Relaxed structures: ScNiGa2

Films of ScNiGa2 with (010) faces were cut to different thicknesses. Each has the bulk's composition, and bare surfaces. The in-plane lattice was held at the bulk's, and all atoms relaxed.

The (010) surface of ScNiGa2 (Cmcm), 4.7 Å film, relaxed in r2SCAN:
8
Lattice="6.412 0 0 0 4.0105 0 0 0 16.2975" pbc="T T F"
Sc 4.809 0 6.612
Ga 0.289 2.005 7.076
Ga 2.917 2.005 7.076
Ni 1.603 0 7.539
Ni 4.809 2.005 8.758
Ga 3.495 0 9.222
Ga 6.123 0 9.222
Sc 1.603 2.005 9.686

The (010) surface of ScNiGa2 (Cmcm), 4.7 Å film, relaxed in PBEsol:
8
Lattice="6.3764 0 0 0 3.9935 0 0 0 16.2975" pbc="T T F"
Sc 4.782 0 6.628
Ga 0.282 1.997 7.071
Ga 2.906 1.997 7.071
Ni 1.594 0 7.55
Ni 4.782 1.997 8.748
Ga 3.471 0 9.227
Ga 6.094 0 9.227
Sc 1.594 1.997 9.669

The (010) surface of ScNiGa2 (Cmcm), 9.5 Å film, relaxed in r2SCAN:
16
Lattice="6.412 0 0 0 4.0105 0 0 0 21.0235" pbc="T T F"
Sc 4.809 0 6.702
Ga 0.347 2.005 7.08
Ga 2.859 2.005 7.08
Ni 1.603 0 7.702
Ni 4.809 2.005 8.584
Ga 3.504 0 9.225
Ga 6.114 0 9.225
Sc 1.603 2.005 9.858
Sc 4.809 2.005 11.166
Ga 0.298 0 11.798
Ga 2.908 0 11.798
Ni 1.603 2.005 12.44
Ni 4.809 0 13.322
Ga 3.553 2.005 13.944
Ga 6.065 2.005 13.944
Sc 1.603 0 14.322

The (010) surface of ScNiGa2 (Cmcm), 9.5 Å film, relaxed in PBEsol:
16
Lattice="6.3764 0 0 0 3.9935 0 0 0 21.0235" pbc="T T F"
Sc 4.782 0 6.734
Ga 0.339 1.997 7.086
Ga 2.85 1.997 7.086
Ni 1.594 0 7.708
Ni 4.782 1.997 8.593
Ga 3.479 0 9.238
Ga 6.086 0 9.238
Sc 1.594 1.997 9.861
Sc 4.782 1.997 11.162
Ga 0.29 0 11.786
Ga 2.898 0 11.786
Ni 1.594 1.997 12.43
Ni 4.782 0 13.316
Ga 3.527 1.997 13.937
Ga 6.038 1.997 13.937
Sc 1.594 0 14.289

The (010) surface of ScNiGa2 (Cmcm), 14.2 Å film, relaxed in r2SCAN:
24
Lattice="6.412 0 0 0 4.0105 0 0 0 25.7495" pbc="T T F"
Sc 4.809 0 6.646
Ga 0.343 2.005 7.054
Ga 2.863 2.005 7.054
Ni 1.603 0 7.647
Ni 4.809 2.005 8.579
Ga 3.507 0 9.189
Ga 6.111 0 9.189
Sc 1.603 2.005 9.819
Sc 4.809 2.005 11.208
Ga 0.323 0 11.795
Ga 2.883 0 11.795
Ni 1.603 2.005 12.484
Ni 4.809 0 13.266
Ga 3.529 2.005 13.955
Ga 6.089 2.005 13.955
Sc 1.603 0 14.541
Sc 4.809 0 15.93
Ga 0.301 2.005 16.561
Ga 2.905 2.005 16.561
Ni 1.603 0 17.17
Ni 4.809 2.005 18.102
Ga 3.549 0 18.696
Ga 6.069 0 18.696
Sc 1.603 2.005 19.104

The (010) surface of ScNiGa2 (Cmcm), 14.2 Å film, relaxed in PBEsol:
24
Lattice="6.3764 0 0 0 3.9935 0 0 0 25.7495" pbc="T T F"
Sc 4.782 0 6.704
Ga 0.335 1.997 7.08
Ga 2.853 1.997 7.08
Ni 1.594 0 7.675
Ni 4.782 1.997 8.607
Ga 3.48 0 9.223
Ga 6.085 0 9.223
Sc 1.594 1.997 9.838
Sc 4.782 1.997 11.222
Ga 0.317 0 11.796
Ga 2.871 0 11.796
Ni 1.594 1.997 12.481
Ni 4.782 0 13.269
Ga 3.505 1.997 13.954
Ga 6.059 1.997 13.954
Sc 1.594 0 14.528
Sc 4.782 0 15.912
Ga 0.292 1.997 16.526
Ga 2.896 1.997 16.526
Ni 1.594 0 17.142
Ni 4.782 1.997 18.075
Ga 3.523 0 18.669
Ga 6.041 0 18.669
Sc 1.594 1.997 19.045

The (010) surface of ScNiGa2 (Cmcm), 18.9 Å film, relaxed in r2SCAN:
32
Lattice="6.412 0 0 0 4.0105 0 0 0 30.4755" pbc="T T F"
Sc 4.809 0 6.677
Ga 0.348 2.005 7.069
Ga 2.858 2.005 7.069
Ni 1.603 0 7.672
Ni 4.809 2.005 8.57
Ga 3.506 0 9.205
Ga 6.112 0 9.205
Sc 1.603 2.005 9.832
Sc 4.809 2.005 11.179
Ga 0.317 0 11.798
Ga 2.889 0 11.798
Ni 1.603 2.005 12.47
Ni 4.809 0 13.279
Ga 3.536 2.005 13.925
Ga 6.082 2.005 13.925
Sc 1.603 0 14.501
Sc 4.809 0 15.974
Ga 0.33 2.005 16.551
Ga 2.876 2.005 16.551
Ni 1.603 0 17.196
Ni 4.809 2.005 18.005
Ga 3.523 0 18.677
Ga 6.095 0 18.677
Sc 1.603 2.005 19.296
Sc 4.809 2.005 20.644
Ga 0.3 0 21.27
Ga 2.906 0 21.27
Ni 1.603 2.005 21.906
Ni 4.809 0 22.803
Ga 3.554 2.005 23.406
Ga 6.064 2.005 23.406
Sc 1.603 0 23.798

The (010) surface of ScNiGa2 (Cmcm), 18.9 Å film, relaxed in PBEsol:
32
Lattice="6.3764 0 0 0 3.9935 0 0 0 30.4755" pbc="T T F"
Sc 4.782 0 6.741
Ga 0.339 1.997 7.106
Ga 2.849 1.997 7.106
Ni 1.594 0 7.711
Ni 4.782 1.997 8.612
Ga 3.481 0 9.25
Ga 6.084 0 9.25
Sc 1.594 1.997 9.863
Sc 4.782 1.997 11.207
Ga 0.31 0 11.814
Ga 2.878 0 11.814
Ni 1.594 1.997 12.484
Ni 4.782 0 13.298
Ga 3.513 1.997 13.943
Ga 6.052 1.997 13.943
Sc 1.594 0 14.501
Sc 4.782 0 15.975
Ga 0.324 1.997 16.532
Ga 2.864 1.997 16.532
Ni 1.594 0 17.177
Ni 4.782 1.997 17.991
Ga 3.499 0 18.661
Ga 6.066 0 18.661
Sc 1.594 1.997 19.269
Sc 4.782 1.997 20.612
Ga 0.293 0 21.225
Ga 2.896 0 21.225
Ni 1.594 1.997 21.863
Ni 4.782 0 22.764
Ga 3.528 1.997 23.369
Ga 6.037 1.997 23.369
Sc 1.594 0 23.735
